Relaxed structures: ZrSi2C3

In ZrSi2C3, every Si atom was replaced by Ge or Sn. Each began in the structure of ZrSi2C3, and the atoms and the lattice relaxed within its symmetry.

ZrGe2C3 (Imm2), held on the lattice of ZrSi2C3, relaxed in PBEsol (Quantum ESPRESSO):
{"group": "Imm2", "cell": {"a": 3.202, "b": 9.935, "c": 4.539}, "sites": [["C", "2a", 0, 0, 0.0402], ["C", "4d", 0, 0.3196, 0.9851], ["Ge", "4d", 0, 0.1695, 0.2489], ["Zr", "2b", 0, 0.5, 0.2417]]}
